TaNbW2Mo2 (Amm2)

The starting structure is that of NbWMo (Fmm2), with 1/2 of the Nb replaced by Ta in one ordered arrangement.

Method
Structure relaxed by PBEsol in the program VASP. Relaxed separately: the machine-learned potential SevenNet-0.

Computing times, on virtual CPUs of a shared server
Method | k-points | One run
PBEsol (VASP) | 13×10×10 | 5.1 min on 2 CPUs
SevenNet-0 | n/a | under 1 s on 1 CPU
One run is the wall time to compute the 6-atom cell from scratch, at fixed geometry with those k-points, plus any analysis of its bands, orbitals and charges, which differs between methods.

The density of states is a broadened average over interpolated bands, and can be 20% or more from the value at the Fermi level itself.

Structure
The crystal is orthorhombic (Amm2). Its primitive cell in JSON:
{"lattice_angstrom": [[3.1776, 0.0, 0.0], [0.0, 2.2594, 6.7316], [0.0, -2.2594, 6.7316]], "species": ["Nb", "Mo", "Mo", "Ta", "W", "W"], "fractional": [[0.5, 0.1662, 0.1662], [0.5, 0.4973, 0.4973], [0.0, 0.998, 0.998], [0.0, 0.6663, 0.6663], [0.5, 0.8365, 0.8365], [0.0, 0.3357, 0.3357]]}

Properties
Property | PBEsol | SevenNet-0
Formation energy (eV/atom) | −0.076 | −0.180
Volume per atom (Å³) | 16.11 | 16.74
Bulk modulus (GPa) | n/a | 237
Density of states at E_F (states/eV per atom) | 0.48 | n/a

It has no band gap in PBEsol.

Stability
At 0 K, SevenNet-0 finds no imaginary vibration in a supercell of 24 atoms.